IrPtO4 (Cmmm)

The starting structure is that of IrO2 (P4_2/mnm), with 1/2 of the Ir replaced by Pt in one ordered arrangement.

How was it computed?
The geometry is from PBEsol (VASP, 520 eV cutoff) under symmetry constraints. Values from the machine-learned potential SevenNet-0 follow a separate relaxation.

Computing times, on virtual CPUs of a shared server
Method | k-points | One run
PBEsol (VASP) | 8×8×11 | 1.7 min on 1 CPU
LAK (VASP) | 8×8×11 | 6.8 min on 1 CPU
SevenNet-0 | n/a | under 1 s on 1 CPU
One run is the wall time to compute the 6-atom cell from scratch, at fixed geometry with those k-points, plus any analysis of its bands, orbitals and charges, which differs between methods.

The density of states is a broadened average over interpolated bands, and can be 20% or more from the value at the Fermi level itself.

Where are the atoms?
The crystal is orthorhombic (Cmmm). Its primitive cell in extended XYZ format, in Å:
6
Lattice="3.1751 -3.1929 0 3.1751 3.1929 0 0 0 3.1853" pbc="T T T"
O 3.175 1.234 0
O 5.151 0 1.593
O 3.175 -1.234 0
O 1.199 0 1.593
Ir 0 0 0
Pt 3.175 0 1.593

What does the calculation predict?
Property | PBEsol | SevenNet-0
Formation energy (eV/atom) | −0.716 | n/a
Volume per atom (Å³) | 10.76 | 11.17
Bulk modulus (GPa) | n/a | 232
Density of states at E_F (states/eV per atom) | 0.66 | n/a

It has no band gap in PBEsol, and the states at the Fermi level are mainly Ir d, O p and Pt d.

What is known of its stability?
At 0 K, SevenNet-0 finds no imaginary vibration in a supercell of 48 atoms.